Crystal record: Ta5Co4P4 (I4/m)

The starting structure is that of Ta5Ni4P4 (I4/m), with Ni replaced by Co.

Method
VASP relaxed the atoms and the lattice in PBE, with PBE PAW potentials (P, Co, Ta_pv), a 520 eV cutoff, Gaussian smearing of 0.1 eV and 8×8×8 k-points along the computed cell's own vectors. The spins are collinear and spin–orbit coupling is left out, so no moment has an orbital part. An atom's moment is the part within a sphere round it, so the atoms' moments needn't add up to the cell's.

Computing times, on virtual CPUs of a shared Intel Xeon server
Method | k-points | Work | Runs | Total CPU time
PBE (VASP) | 8×8×8 | 1 cell of 13 atoms, relaxed | 6 | 8.5 h
A total includes any relaxation, mostly from another method's geometry, and further runs for band edges, spin states, other properties or references, whose cells and meshes can differ.

The PBE formation energy is against the pure elements, each relaxed by the same method, and has no fitted corrections. In a test on known compounds, such values lay typically 0.05 eV per atom from measured enthalpies, and over 0.18 in one case of ten. It doesn't show whether the crystal is stable against other compounds.

Structure
The crystal is tetragonal, I4/m (No. 87), with a = 9.915 Å, c = 3.511 Å. These and the sites are of the conventional cell, and the computed one has 13 atoms.

Element | Site | Position | Spin moment in PBE (μB)
P | 8h | 0.4458, 0.2387, 0 | 0.00
Co | 8h | 0.0827, 0.3872, 0 | 0.00
Ta | 8h | 0.1972, 0.1311, 0 | 0.00
Ta | 2b | 0, 0, 1/2 | 0.00

Results
Property | Method and value
Net spin moment of the 13-atom cell | PBE gives 0.00 μB
Formation energy | PBE gives −0.773 eV/atom
Volume | PBE gives 13.28 Å³ per atom

In PBE the state given has no atom with a moment of 0.1 μB or more, and no gap or one of under 0.1 eV. Its spins started with sizes of 2.5 μB on Co. The crystal was first relaxed from a start with parallel spins, and two other patterns of signs were then tried at that geometry. Both ended with much the same moments as the first. An order that wasn't tried may lie lower. The relaxation kept the symmetry of the atoms and their starting spins. Any distortions of under 0.02 Å were then averaged out.